Relaxed structures: InGaSe2

In InGaSe2, one Ga atom in 7 was replaced by Si or Co. All runs used one cell of 28 atoms, in which the atoms and the lattice relaxed.

Si substituting for Ga in InGaSe2 (R3m), 1 in 7, relaxed in PBE+D3(BJ) (VASP):
{"group": "R3", "cell": {"a": 10.318, "c": 24.258}, "sites": [["Ga", "9b", 0.0521, 0.8176, 0.2684], ["Ga", "9b", 0.1392, 0.4318, 0.6017], ["In", "3a", 0, 0, 0.7084], ["In", "9b", 0.0476, 0.8143, 0.3765], ["In", "9b", 0.1415, 0.4301, 0.7098], ["Se", "3a", 0, 0, 0.0998], ["Se", "3a", 0, 0, 0.8876], ["Se", "9b", 0.0461, 0.8089, 0.764], ["Se", "9b", 0.0464, 0.8193, 0.5583], ["Se", "9b", 0.143, 0.4276, 0.1012], ["Se", "9b", 0.1472, 0.4277, 0.8867], ["Si", "3a", 0, 0, 0.6003]]}

Co substituting for Ga in InGaSe2 (R3m), 1 in 7, spin-polarized, relaxed in PBE+D3(BJ) (VASP):
{"group": "R3", "cell": {"a": 10.326, "c": 24.005}, "sites": [["Co", "3a", 0, 0, 0.7347], ["Ga", "9b", 0.0475, 0.8117, 0.4115], ["Ga", "9b", 0.1436, 0.4322, 0.7447], ["In", "3a", 0, 0, 0.8426], ["In", "9b", 0.0464, 0.8132, 0.5205], ["In", "9b", 0.1431, 0.4336, 0.8538], ["Se", "3a", 0, 0, 0.0297], ["Se", "3a", 0, 0, 0.246], ["Se", "9b", 0.0465, 0.8147, 0.9045], ["Se", "9b", 0.0473, 0.8123, 0.7031], ["Se", "9b", 0.1425, 0.428, 0.2453], ["Se", "9b", 0.1428, 0.4279, 0.031]]}
